Relaxed structures: CaTiO3

In CaTiO3, every Ti atom was replaced by Zr or Sn. Each began in the structure of CaTiO3, and the atoms and the lattice relaxed within its symmetry.

CaTiO3 (Pm-3m), unstable to distortion according to a learned potential, relaxed in AM05 (Quantum ESPRESSO):
{"group": "Pm-3m", "cell": {"a": 3.85}, "sites": [["Ca", "1b", 0.5, 0.5, 0.5], ["O", "3d", 0, 0, 0.5], ["Ti", "1a", 0, 0, 0]]}

CaSnO3 (Pm-3m), unstable to distortion according to a learned potential, relaxed in AM05 (Quantum ESPRESSO):
{"group": "Pm-3m", "cell": {"a": 4.03}, "sites": [["Ca", "1b", 0.5, 0.5, 0.5], ["O", "3d", 0, 0, 0.5], ["Sn", "1a", 0, 0, 0]]}

CaSnO3 (Pm-3m), unstable to distortion according to a learned potential, relaxed in WC (SIESTA):
{"group": "Pm-3m", "cell": {"a": 4.048}, "sites": [["Ca", "1b", 0.5, 0.5, 0.5], ["O", "3d", 0, 0, 0.5], ["Sn", "1a", 0, 0, 0]]}

CaSnO3 (Pm-3m), held on the lattice of CaTiO3, relaxed in r2SCAN (our DFT code):
{"group": "Pm-3m", "cell": {"a": 3.852}, "sites": [["Ca", "1b", 0.5, 0.5, 0.5], ["O", "3d", 0, 0, 0.5], ["Sn", "1a", 0, 0, 0]]}

CaSnO3 (Pm-3m), held on the lattice of CaTiO3, relaxed in PBEsol (our DFT code):
{"group": "Pm-3m", "cell": {"a": 3.841}, "sites": [["Ca", "1b", 0.5, 0.5, 0.5], ["O", "3d", 0, 0, 0.5], ["Sn", "1a", 0, 0, 0]]}

CaSnO3 (Pm-3m), held on the lattice of CaTiO3, relaxed in WC (SIESTA):
{"group": "Pm-3m", "cell": {"a": 3.844}, "sites": [["Ca", "1b", 0.5, 0.5, 0.5], ["O", "3d", 0, 0, 0.5], ["Sn", "1a", 0, 0, 0]]}
